Relaxed structures: ZnGeP2

One point defect at a time was put into ZnGeP2: P vacancy; P-on-Ge antisite; Zn-on-Ge antisite. The perfect cell has 32 atoms. Its lattice was held, and the atoms relaxed.

A neutral P vacancy in ZnGeP2 (I-42d), 32-atom cell, spin-polarized, relaxed in r2SCAN (VASP):
{"group": "C2", "cell": {"a": 10.888, "b": 10.888, "c": 12.028, "beta": 116.91}, "sites": [["Ge", "4c", 0.0516, 0.299, 0.8882], ["Ge", "4c", 0.0589, 0.0684, 0.3749], ["Ge", "4c", 0.0629, 0.5642, 0.3741], ["Ge", "4c", 0.0656, 0.8138, 0.8786], ["P", "2a", 0, 0.6898, 0], ["P", "2b", 0, 0.443, 0.5], ["P", "2b", 0, 0.9422, 0.5], ["P", "4c", 0.1174, 0.9393, 0.2502], ["P", "4c", 0.1178, 0.4384, 0.2464], ["P", "4c", 0.1224, 0.1937, 0.7522], ["P", "4c", 0.1238, 0.6921, 0.7492], ["P", "4c", 0.2429, 0.4323, 0.0013], ["P", "4c", 0.25, 0.1881, 0.5], ["Zn", "4c", 0.1874, 0.3156, 0.6252], ["Zn", "4c", 0.1907, 0.5653, 0.1297], ["Zn", "4c", 0.1909, 0.8189, 0.6253], ["Zn", "4c", 0.2181, 0.0393, 0.1443]]}

A neutral P vacancy in ZnGeP2 (I-42d), 32-atom cell, spin-polarized, relaxed in PBEsol (VASP):
{"group": "C2", "cell": {"a": 10.852, "b": 10.852, "c": 12.005, "beta": 116.87}, "sites": [["Ge", "4c", 0.0519, 0.6706, 0.3903], ["Ge", "4c", 0.0584, 0.4441, 0.875], ["Ge", "4c", 0.0624, 0.9389, 0.8734], ["Ge", "4c", 0.0656, 0.1889, 0.3788], ["P", "2a", 0, 0.3159, 0], ["P", "2a", 0, 0.8168, 0], ["P", "2b", 0, 0.063, 0.5], ["P", "4c", 0.1165, 0.8121, 0.7449], ["P", "4c", 0.118, 0.3152, 0.7498], ["P", "4c", 0.124, 0.5693, 0.2522], ["P", "4c", 0.125, 0.0676, 0.2491], ["P", "4c", 0.2418, 0.8074, 0.5013], ["P", "4c", 0.2495, 0.0643, 0.9996], ["Zn", "4c", 0.1881, 0.6917, 0.1256], ["Zn", "4c", 0.191, 0.9399, 0.6304], ["Zn", "4c", 0.1917, 0.1945, 0.1257], ["Zn", "4c", 0.2167, 0.416, 0.6422]]}

A neutral P-on-Ge antisite in ZnGeP2 (I-42d), 32-atom cell, relaxed in r2SCAN (VASP):
{"group": "I-4", "cell": {"a": 7.699, "c": 21.451}, "sites": [["Ge", "2b", 0, 0, 0.5], ["Ge", "2c", 0, 0.5, 0.25], ["Ge", "2d", 0, 0.5, 0.75], ["Ge", "8g", 0.2481, 0.25, 0.1242], ["P", "2a", 0, 0, 0], ["P", "8g", 0.0014, 0.7463, 0.3132], ["P", "8g", 0.0021, 0.2467, 0.0597], ["P", "8g", 0.0024, 0.2469, 0.5628], ["P", "8g", 0.0027, 0.749, 0.8125], ["Zn", "4e", 0, 0, 0.2509], ["Zn", "4f", 0, 0.5, 0.5016], ["Zn", "8g", 0.2483, 0.7515, 0.1244]]}

A neutral P-on-Ge antisite in ZnGeP2 (I-42d), 32-atom cell, relaxed in PBEsol (VASP):
{"group": "I-4", "cell": {"a": 7.673, "c": 21.418}, "sites": [["Ge", "2b", 0, 0, 0.5], ["Ge", "2c", 0, 0.5, 0.25], ["Ge", "2d", 0, 0.5, 0.75], ["Ge", "8g", 0.2477, 0.2489, 0.1241], ["P", "2a", 0, 0, 0], ["P", "8g", 0.0001, 0.2536, 0.3139], ["P", "8g", 0.0005, 0.2461, 0.0591], ["P", "8g", 0.0011, 0.7508, 0.8122], ["P", "8g", 0.0016, 0.2484, 0.5627], ["Zn", "4e", 0, 0, 0.2518], ["Zn", "4f", 0, 0.5, 0.5015], ["Zn", "8g", 0.2474, 0.2485, 0.876]]}

A neutral Zn-on-Ge antisite in ZnGeP2 (I-42d), 32-atom cell, relaxed in r2SCAN (VASP):
{"group": "I-4", "cell": {"a": 7.699, "c": 21.451}, "sites": [["Ge", "2b", 0, 0, 0.5], ["Ge", "2c", 0, 0.5, 0.25], ["Ge", "2d", 0, 0.5, 0.75], ["Ge", "8g", 0.2462, 0.7473, 0.3755], ["P", "8g", 0.0011, 0.2478, 0.0638], ["P", "8g", 0.0018, 0.7518, 0.3107], ["P", "8g", 0.0024, 0.2482, 0.5623], ["P", "8g", 0.0026, 0.7462, 0.8137], ["Zn", "2a", 0, 0, 0], ["Zn", "4e", 0, 0, 0.2471], ["Zn", "4f", 0, 0.5, 0.0014], ["Zn", "8g", 0.2466, 0.2509, 0.3749]]}

A neutral Zn-on-Ge antisite in ZnGeP2 (I-42d), 32-atom cell, relaxed in PBEsol (VASP):
{"group": "I-4", "cell": {"a": 7.673, "c": 21.418}, "sites": [["Ge", "2b", 0, 0, 0.5], ["Ge", "2c", 0, 0.5, 0.25], ["Ge", "2d", 0, 0.5, 0.75], ["Ge", "8g", 0.2462, 0.7469, 0.3757], ["P", "8g", 0.0003, 0.7522, 0.0633], ["P", "8g", 0.0009, 0.753, 0.3107], ["P", "8g", 0.0013, 0.2495, 0.5622], ["P", "8g", 0.0015, 0.7472, 0.8139], ["Zn", "2a", 0, 0, 0], ["Zn", "4e", 0, 0, 0.247], ["Zn", "4f", 0, 0.5, 0.0014], ["Zn", "8g", 0.2464, 0.2509, 0.375]]}
